Relaxed structures: AuSb2S2

In AuSb2S2, one Au atom in 6 was replaced by Ni, Zn or Cd. All runs used one cell of 30 atoms, in which the atoms and the lattice relaxed.

AuSb2S2 (P-1), relaxed in rVV10:
{"group": "P-1", "cell": {"a": 3.934, "b": 7.384, "c": 9.18, "alpha": 112.23, "beta": 90.05, "gamma": 90.04}, "sites": [["Au", "2i", 0.2502, 0.9361, 0.0874], ["S", "2i", 0.2487, 0.7826, 0.5187], ["S", "2i", 0.2492, 0.5856, 0.8758], ["Sb", "2i", 0.2493, 0.1323, 0.7177], ["Sb", "2i", 0.2512, 0.321, 0.2828]]}

Ni substituting for Au in AuSb2S2 (P-1), 1 in 6, relaxed in rVV10:
30
Lattice="7.2547 -3.926 1.5061 1.6782 3.925 8.8831 -5.5805 -3.9328 7.382" pbc="T T T"
S 4.445 -2.991 1.995
S -0.72 -2.925 4.059
S 2.449 -4.889 4.918
S 2.443 -1.007 4.933
Sb -3.713 -2.924 5.422
S 6.49 -2.912 5.496
Sb 0.249 -4.922 6.151
Sb 0.263 -1.016 6.157
Sb 3.521 0.968 6.815
Sb 3.507 -2.979 6.853
Sb 7.488 -0.944 7.651
Au 1.068 0.989 7.999
Au 1.091 -6.827 8.074
Au 1.084 -3.006 8.072
S 4.466 -0.96 8.399
S 4.311 -4.934 8.539
S -1.119 0.973 9.349
S -1.126 -2.891 9.381
Ni 2.326 -4.931 9.736
Au 2.28 -0.971 9.768
Au 2.286 2.939 9.777
Sb -4.208 -2.758 9.96
Sb 0.006 -4.919 10.854
Sb -0.198 -0.985 10.908
Sb 3.038 -3.142 11.419
Sb 3.146 0.978 11.644
S -3.163 -0.988 12.246
Sb 7.067 -0.977 12.431
S 0.927 -2.992 12.869
S -1.094 -0.986 15.81

Ni substituting for Au in AuSb2S2 (P-1), 1 in 6, relaxed in r2SCAN+rVV10:
30
Lattice="7.3697 -3.8247 1.5792 1.8462 3.828 8.6439 -5.5413 -3.85 7.0765" pbc="T T T"
S 4.627 -2.931 2.059
Sb 5.563 -4.777 3.578
S -0.561 -2.844 4.027
S 2.511 -0.985 4.791
Sb -3.71 -2.882 5.172
S 6.724 -2.82 5.486
Sb 0.389 -4.807 6.038
Sb 0.397 -1.011 6.008
Sb 3.592 -2.919 6.645
Sb 3.619 0.931 6.611
Sb 7.734 -0.912 7.548
Au 1.239 0.973 7.782
Au 1.268 -6.686 7.865
Au 1.251 -2.934 7.88
S 4.554 -0.924 8.161
S 4.443 -4.835 8.285
S -0.899 0.957 9.095
S -0.917 -2.802 9.159
Ni 2.47 -4.827 9.452
Au 2.418 -0.938 9.504
Au 2.446 2.859 9.524
Sb -4.146 -2.691 9.582
Sb 0.233 -4.808 10.589
Sb 0.009 -0.951 10.629
Sb 3.204 -3.071 11.076
Sb 3.35 0.934 11.334
S -3.117 -0.992 11.723
S 1.208 -2.932 12.538
S 4.322 -0.933 13.412
S -0.943 -0.971 15.296

Zn substituting for Au in AuSb2S2 (P-1), 1 in 6, relaxed in rVV10:
30
Lattice="7.2685 -3.9457 1.5361 1.6977 3.9543 8.9993 -5.5628 -3.9287 7.4463" pbc="T T T"
S 4.43 -2.985 2.001
S 2.478 -4.891 5.048
S 2.479 -1.042 5.029
Sb -3.737 -2.931 5.423
S 6.582 -2.93 5.643
Sb 0.232 -4.963 6.24
Sb 0.278 -0.949 6.28
Sb 3.467 -2.948 6.884
Sb 3.58 1.002 6.979
Sb 7.527 -0.972 7.745
Au 1.063 -3.002 8.149
Au 1.09 1.026 8.113
Au 1.084 -6.865 8.157
S 4.485 -4.958 8.533
S 4.482 -0.909 8.488
S -1.12 -2.996 9.468
S -1.111 1.059 9.505
Zn 2.493 -4.887 9.808
Au 2.323 -0.966 9.869
Au 2.279 2.963 9.897
Sb -4.147 -2.946 10.179
Sb -0.11 -4.926 10.832
Sb -0.076 -0.999 11.143
Sb 3.201 -2.948 11.725
Sb 3.111 1.004 11.727
S -3.133 -0.877 12.403
Sb 7.072 -1.01 12.578
S 0.938 -2.922 12.941
S 0.889 0.939 12.962
S -1.077 -0.976 15.975

Zn substituting for Au in AuSb2S2 (P-1), 1 in 6, relaxed in r2SCAN+rVV10:
30
Lattice="7.39 -3.8796 1.5858 1.8233 3.8781 8.8054 -5.4992 -3.7782 7.1634" pbc="T T T"
S 4.586 -2.969 2.001
S 2.525 -4.726 4.89
S 2.533 -0.994 4.918
Sb -3.71 -2.783 5.212
S 6.859 -2.913 5.708
Sb 0.388 -4.826 6.094
Sb 0.412 -0.889 6.161
Sb 3.535 -2.839 6.664
Sb 3.663 1.027 6.833
Sb 7.753 -0.95 7.656
Au 1.285 -6.671 7.949
Au 1.238 1.042 7.943
Au 1.23 -2.921 7.969
S 4.619 -4.832 8.313
S 4.559 -0.842 8.269
S -0.918 -2.918 9.241
S -0.905 1.056 9.301
Zn 2.661 -4.755 9.555
Au 2.46 -0.926 9.628
Au 2.389 2.93 9.687
Sb -4.061 -2.812 9.842
Sb 0.099 -4.809 10.5
Sb 0.163 -0.974 10.94
Sb 3.388 -2.885 11.443
Sb 3.263 0.995 11.422
S -3.083 -0.747 11.941
Sb 7.366 -1.004 12.382
S 1.224 -2.834 12.652
S 1.137 0.925 12.669
S -0.947 -0.852 15.535

Cd substituting for Au in AuSb2S2 (P-1), 1 in 6, relaxed in rVV10:
30
Lattice="7.231 -4.1515 1.4265 1.5563 4.1344 8.956 -5.5214 -3.9217 7.4106" pbc="T T T"
S 4.457 -3.084 1.969
S 2.712 -1.211 4.878
S 2.554 -4.914 5.043
Sb -3.647 -2.937 5.347
S 6.561 -3.271 5.55
Sb 0.295 -5.024 6.237
Sb -0.018 -0.926 6.25
Sb 3.427 -2.924 6.743
S -2.457 -1.147 6.942
Sb 3.45 1.123 6.877
Sb 7.422 -0.917 7.712
Au 0.897 1.085 7.975
Au 1.16 -6.985 8.068
Au 1.041 -3.023 8.059
S 4.339 -0.716 8.355
S -1.1 -3.23 9.428
Au 2.18 -0.882 9.707
Au 2.1 3.01 9.747
Cd 2.455 -4.958 9.755
Sb -4.157 -3.118 10.094
S 5.863 -2.817 10.816
Sb -0.426 -5.069 11.004
Sb -0.152 -1.023 11.095
Sb 3.192 -2.815 11.606
Sb 2.956 1.05 11.568
S -3.269 -0.581 12.288
Sb 6.872 -1.085 12.372
S 0.754 -2.773 12.812
S 0.726 0.953 12.794
S -1.199 -0.876 15.807

Cd substituting for Au in AuSb2S2 (P-1), 1 in 6, relaxed in r2SCAN+rVV10:
30
Lattice="7.2533 -4.3424 1.3088 1.4198 4.2371 8.6786 -5.404 -3.7564 7.1234" pbc="T T T"
S 4.561 -3.239 1.92
S 2.749 -1.321 4.679
S 2.677 -4.873 4.886
Sb -3.56 -2.723 5.162
S 6.678 -3.621 5.328
Sb 0.006 -0.901 6.035
Sb 0.522 -5.011 6.072
Sb 3.212 1.258 6.516
Sb 3.488 -2.847 6.552
S -2.339 -1.167 6.817
Sb 7.342 -0.875 7.503
Au 0.767 1.194 7.637
Au 1.355 -6.963 7.797
Au 1.178 -3.048 7.827
S 4.135 -0.519 7.961
S -0.925 -3.337 9.076
Au 2.055 -0.758 9.278
Cd 2.594 -4.976 9.421
Au 1.932 3.066 9.363
Sb -4.063 -3.062 9.641
S 5.816 -2.812 10.233
Sb -0.306 -5.092 10.659
Sb -0.177 -0.977 10.675
Sb 3.087 -2.728 11.141
Sb 2.781 1.127 11.085
S -3.426 -0.141 11.789
Sb 6.79 -1.224 11.855
S 0.785 -2.646 12.297
S 0.638 0.964 12.305
S -1.313 -0.673 15.151
